Computed properties of Co2Pt5NiSi8 (Cm)

The starting structure is that of PtSi (Pnma), with 1/8 of the Pt replaced by Ni and 1/4 of the Pt replaced by Co in one ordered arrangement.

Structure relaxed by PBEsol in the program VASP. Relaxed separately: the machine-learned potential MACE-MPA-0.

Computing times, on virtual CPUs of a shared Intel Xeon server
Method | k-points | One run
PBEsol (VASP) | 6×6×6 | 3.1 min on 4 CPUs
r2SCAN (VASP) | 6×6×6 | 4.1 min on 16 CPUs
MACE-MPA-0 | n/a | under 1 s on 1 CPU
One run is the wall time to compute the 16-atom cell from scratch, at fixed geometry with those k-points, plus any analysis of its bands, orbitals and charges, which differs between methods.

The properties listed below are for a state with no moment on Co or Ni. The density of states is a broadened average over interpolated bands, and can be 20% or more from the value at the Fermi level itself.

The crystal is monoclinic (Cm). Its primitive cell in extended XYZ format, in Å:
16
Lattice="5.8693 -0.0003 3.4603 5.8693 -0.0003 -3.4603 -0.0005 5.3514 0" pbc="T T T"
Si 6.754 1.684 -1.604
Si 1.932 3.638 0
Si 4.993 4.405 -1.661
Si 4.061 0.993 0
Si 6.754 1.684 1.604
Si 7.64 3.646 0
Si 4.993 4.405 1.661
Si 9.873 0.852 0
Co 5.546 2.72 0
Co 6.16 0.036 0
Ni 0.309 0.003 0
Pt 3.304 2.68 -1.753
Pt 8.407 0 1.757
Pt 3.304 2.68 1.753
Pt 11.466 2.676 0
Pt 8.407 0 -1.757

At 0 K, MACE-MPA-0 finds no imaginary vibration in a supercell of 32 atoms.

Formation energy (eV/atom): PBEsol gives −0.722, MACE-MPA-0 gives −0.636
Volume per atom (Å³): PBEsol gives 13.59, MACE-MPA-0 gives 13.99
Bulk modulus (GPa): MACE-MPA-0 gives 188
Density of states within 0.4 eV of E_F (states/eV per atom): PBEsol gives 0.25

It has no band gap in PBEsol.